Relaxed structures: TiFePt2

One point defect at a time was put into TiFePt2: Fe-on-Ti antisite; Fe vacancy; Pt vacancy. The perfect cell has 32 atoms. Its lattice was held, and the atoms relaxed.

TiFePt2 (P4/mmm), spin-polarized, relaxed in r2SCAN (doubtful):
{"group": "P4/mmm", "cell": {"a": 3.872, "c": 3.832}, "sites": [["Fe", "1c", 0.5, 0.5, 0], ["Pt", "2e", 0, 0.5, 0.5], ["Ti", "1a", 0, 0, 0]]}

TiFePt2 (P4/mmm), spin-polarized, relaxed in PBEsol (doubtful):
{"group": "P4/mmm", "cell": {"a": 3.826, "c": 3.797}, "sites": [["Fe", "1c", 0.5, 0.5, 0], ["Pt", "2e", 0, 0.5, 0.5], ["Ti", "1a", 0, 0, 0]]}

A neutral Fe-on-Ti antisite in TiFePt2 (P4/mmm), 32-atom cell, spin-polarized, relaxed in r2SCAN (doubtful):
{"group": "I4/mmm", "cell": {"a": 7.743, "c": 15.327}, "sites": [["Fe", "2a", 0, 0, 0], ["Fe", "8f", 0.25, 0.25, 0.25], ["Fe", "8h", 0.2464, 0.2464, 0], ["Pt", "16n", 0, 0.2496, 0.1258], ["Pt", "16n", 0, 0.2499, 0.3758], ["Ti", "2b", 0, 0, 0.5], ["Ti", "4c", 0, 0.5, 0], ["Ti", "4d", 0, 0.5, 0.25], ["Ti", "4e", 0, 0, 0.2505]]}

A neutral Fe-on-Ti antisite in TiFePt2 (P4/mmm), 32-atom cell, spin-polarized, relaxed in PBEsol (doubtful):
{"group": "I4/mmm", "cell": {"a": 7.652, "c": 15.187}, "sites": [["Fe", "2a", 0, 0, 0], ["Fe", "8f", 0.25, 0.25, 0.25], ["Fe", "8h", 0.2471, 0.2471, 0], ["Pt", "16n", 0, 0.2496, 0.1255], ["Pt", "16n", 0, 0.2499, 0.3757], ["Ti", "2b", 0, 0, 0.5], ["Ti", "4c", 0, 0.5, 0], ["Ti", "4d", 0, 0.5, 0.25], ["Ti", "4e", 0, 0, 0.2505]]}

A neutral Fe vacancy in TiFePt2 (P4/mmm), 32-atom cell, spin-polarized, relaxed in r2SCAN (doubtful):
{"group": "I4/mmm", "cell": {"a": 7.743, "c": 15.327}, "sites": [["Fe", "2b", 0, 0, 0.5], ["Fe", "4c", 0, 0.5, 0], ["Fe", "4d", 0, 0.5, 0.25], ["Fe", "4e", 0, 0, 0.2495], ["Pt", "16n", 0, 0.2496, 0.3761], ["Pt", "16n", 0, 0.2498, 0.1257], ["Ti", "8f", 0.25, 0.25, 0.25], ["Ti", "8h", 0.2432, 0.2432, 0]]}

A neutral Fe vacancy in TiFePt2 (P4/mmm), 32-atom cell, spin-polarized, relaxed in PBEsol:
{"group": "I4/mmm", "cell": {"a": 7.652, "c": 15.187}, "sites": [["Fe", "2a", 0, 0, 0], ["Fe", "4c", 0, 0.5, 0], ["Fe", "4d", 0, 0.5, 0.25], ["Fe", "4e", 0, 0, 0.2514], ["Pt", "16n", 0, 0.2495, 0.1245], ["Pt", "16n", 0, 0.25, 0.3748], ["Ti", "8f", 0.25, 0.25, 0.25], ["Ti", "8h", 0.2474, 0.2474, 0.5]]}

A neutral Pt vacancy in TiFePt2 (P4/mmm), 32-atom cell, spin-polarized, relaxed in r2SCAN (doubtful):
{"group": "Immm", "cell": {"a": 7.743, "b": 7.743, "c": 15.327}, "sites": [["Fe", "8l", 0, 0.2484, 0.3761], ["Fe", "8l", 0, 0.2516, 0.1246], ["Pt", "2a", 0, 0, 0], ["Pt", "2c", 0, 0, 0.5], ["Pt", "2d", 0, 0.5, 0], ["Pt", "4i", 0, 0, 0.2456], ["Pt", "4j", 0, 0.5, 0.2535], ["Pt", "8k", 0.25, 0.25, 0.25], ["Pt", "8n", 0.2464, 0.2521, 0.5], ["Ti", "8m", 0.2433, 0.5, 0.3791], ["Ti", "8m", 0.2493, 0, 0.3741]]}

A neutral Pt vacancy in TiFePt2 (P4/mmm), 32-atom cell, spin-polarized, relaxed in PBEsol (doubtful):
{"group": "Immm", "cell": {"a": 7.652, "b": 7.652, "c": 15.187}, "sites": [["Fe", "8l", 0, 0.249, 0.3754], ["Fe", "8l", 0, 0.2514, 0.124], ["Pt", "2b", 0, 0.5, 0.5], ["Pt", "2c", 0, 0, 0.5], ["Pt", "2d", 0, 0.5, 0], ["Pt", "4i", 0, 0, 0.2475], ["Pt", "4j", 0, 0.5, 0.2534], ["Pt", "8k", 0.25, 0.25, 0.25], ["Pt", "8n", 0.2457, 0.2473, 0], ["Ti", "8m", 0.2425, 0, 0.1211], ["Ti", "8m", 0.25, 0.5, 0.1257]]}
